Relaxed structures: Mg3ZnSe3Te

In Mg3ZnSe3Te, a fraction x of the Zn atoms was replaced by Hg. Every composition used one cell of 16 atoms with 2 of these sites, and the atoms and the lattice relaxed.

Mg3ZnSe3Te (Pm), relaxed in HSE06 (our DFT code):
{"group": "Pm", "cell": {"a": 6.904, "b": 4.269, "c": 7.375, "beta": 90.25}, "sites": [["Mg", "1a", 0.5053, 0, 0.3355], ["Mg", "1b", 0.0102, 0.5, 0.1839], ["Mg", "1b", 0.4715, 0.5, 0.8313], ["Se", "1a", 0.3663, 0, 0.6607], ["Se", "1a", 0.8815, 0, 0.3382], ["Se", "1b", 0.3836, 0.5, 0.1718], ["Te", "1b", 0.8779, 0.5, 0.8257], ["Zn", "1a", 0.007, 0, 0.6529]]}

Mg3ZnSe3Te (Pm), relaxed in SCAN+rVV10 (VASP):
{"group": "Pm", "cell": {"a": 6.866, "b": 4.234, "c": 7.312, "beta": 90.31}, "sites": [["Mg", "1a", 0.506, 0, 0.3351], ["Mg", "1b", 0.0109, 0.5, 0.185], ["Mg", "1b", 0.471, 0.5, 0.8306], ["Se", "1a", 0.3651, 0, 0.6599], ["Se", "1a", 0.8816, 0, 0.3392], ["Se", "1b", 0.3837, 0.5, 0.1714], ["Te", "1b", 0.878, 0.5, 0.8248], ["Zn", "1a", 0.0071, 0, 0.654]]}

Mg6ZnHgSe6Te2 (Cm), relaxed in PBEsol (GPAW):
{"group": "Cm", "cell": {"a": 13.853, "b": 8.603, "c": 10.112, "beta": 133.1}, "sites": [["Hg", "2a", 0.1691, 0, 0.3394], ["Mg", "2a", 0.0838, 0, 0.6691], ["Mg", "2a", 0.0895, 0.5, 0.6667], ["Mg", "4b", 0.3188, 0.2506, 0.1687], ["Mg", "4b", 0.4131, 0.2488, 0.8136], ["Se", "2a", 0.2748, 0, 0.6792], ["Se", "2a", 0.275, 0.5, 0.6618], ["Se", "2a", 0.353, 0.5, 0.3403], ["Se", "2a", 0.3629, 0, 0.3402], ["Se", "4b", 0.1057, 0.2526, 0.8278], ["Te", "4b", 0.0199, 0.265, 0.1667], ["Zn", "2a", 0.1801, 0.5, 0.3497]]}

Mg6ZnHgSe6Te2 (Cm), relaxed in r2SCAN (our DFT code):
{"group": "Cm", "cell": {"a": 13.935, "b": 8.622, "c": 10.165, "beta": 133.19}, "sites": [["Hg", "2a", 0.17, 0, 0.3397], ["Mg", "2a", 0.0841, 0, 0.6692], ["Mg", "2a", 0.0893, 0.5, 0.6671], ["Mg", "4b", 0.3192, 0.2506, 0.1685], ["Mg", "4b", 0.4129, 0.2488, 0.8132], ["Se", "2a", 0.2748, 0.5, 0.6626], ["Se", "2a", 0.2748, 0, 0.6798], ["Se", "2a", 0.3534, 0.5, 0.3403], ["Se", "2a", 0.3637, 0, 0.3402], ["Se", "4b", 0.1051, 0.2523, 0.828], ["Te", "4b", 0.0192, 0.2644, 0.1657], ["Zn", "2a", 0.1805, 0.5, 0.3502]]}

Mg6ZnHgSe6Te2 (Cm), relaxed in SCAN+rVV10 (VASP):
{"group": "Cm", "cell": {"a": 13.862, "b": 8.567, "c": 10.093, "beta": 133.2}, "sites": [["Hg", "2a", 0.161, 0, 0.33], ["Mg", "2a", 0.0863, 0, 0.6714], ["Mg", "2a", 0.0899, 0.5, 0.6679], ["Mg", "4b", 0.3194, 0.2491, 0.1703], ["Mg", "4b", 0.4126, 0.2482, 0.8117], ["Se", "2a", 0.2742, 0, 0.6773], ["Se", "2a", 0.2753, 0.5, 0.6634], ["Se", "2a", 0.3559, 0.5, 0.3418], ["Se", "2a", 0.3627, 0, 0.3427], ["Se", "4b", 0.106, 0.2522, 0.8294], ["Te", "4b", 0.0192, 0.267, 0.1657], ["Zn", "2a", 0.1837, 0.5, 0.3515]]}

Mg3HgSe3Te (Pm), relaxed in HSE06 (our DFT code):
{"group": "Pm", "cell": {"a": 7.04, "b": 4.349, "c": 7.488, "beta": 90.12}, "sites": [["Hg", "1a", 0.0062, 0, 0.3462], ["Mg", "1a", 0.5047, 0, 0.6704], ["Mg", "1b", 0.0132, 0.5, 0.8126], ["Mg", "1b", 0.4695, 0.5, 0.1667], ["Se", "1a", 0.3878, 0, 0.3403], ["Se", "1a", 0.8751, 0, 0.6801], ["Se", "1b", 0.3799, 0.5, 0.8275], ["Te", "1b", 0.8671, 0.5, 0.1564]]}

Mg3HgSe3Te (Pm), relaxed in PBEsol (GPAW):
{"group": "Pm", "cell": {"a": 7.001, "b": 4.342, "c": 7.446, "beta": 90.04}, "sites": [["Hg", "1a", 0.0055, 0, 0.3456], ["Mg", "1a", 0.505, 0, 0.6708], ["Mg", "1b", 0.0143, 0.5, 0.8116], ["Mg", "1b", 0.4674, 0.5, 0.167], ["Se", "1a", 0.3879, 0, 0.3405], ["Se", "1a", 0.8754, 0, 0.6811], ["Se", "1b", 0.3813, 0.5, 0.8269], ["Te", "1b", 0.8666, 0.5, 0.1565]]}

Mg3HgSe3Te (Pm), relaxed in r2SCAN (our DFT code):
{"group": "Pm", "cell": {"a": 7.045, "b": 4.345, "c": 7.482, "beta": 90.16}, "sites": [["Hg", "1a", 0.0065, 0, 0.3463], ["Mg", "1a", 0.5048, 0, 0.6707], ["Mg", "1b", 0.0138, 0.5, 0.8117], ["Mg", "1b", 0.4688, 0.5, 0.1667], ["Se", "1a", 0.3891, 0, 0.3406], ["Se", "1a", 0.8744, 0, 0.6812], ["Se", "1b", 0.3796, 0.5, 0.8273], ["Te", "1b", 0.8664, 0.5, 0.1554]]}

Mg3HgSe3Te (Pm), relaxed in SCAN+rVV10 (VASP):
{"group": "Pm", "cell": {"a": 7.001, "b": 4.325, "c": 7.41, "beta": 90.04}, "sites": [["Hg", "1a", 0.0034, 0, 0.3404], ["Mg", "1a", 0.5062, 0, 0.6727], ["Mg", "1b", 0.0155, 0.5, 0.8091], ["Mg", "1b", 0.4668, 0.5, 0.1695], ["Se", "1a", 0.3883, 0, 0.3427], ["Se", "1a", 0.8756, 0, 0.6808], ["Se", "1b", 0.3809, 0.5, 0.8288], ["Te", "1b", 0.8666, 0.5, 0.1559]]}
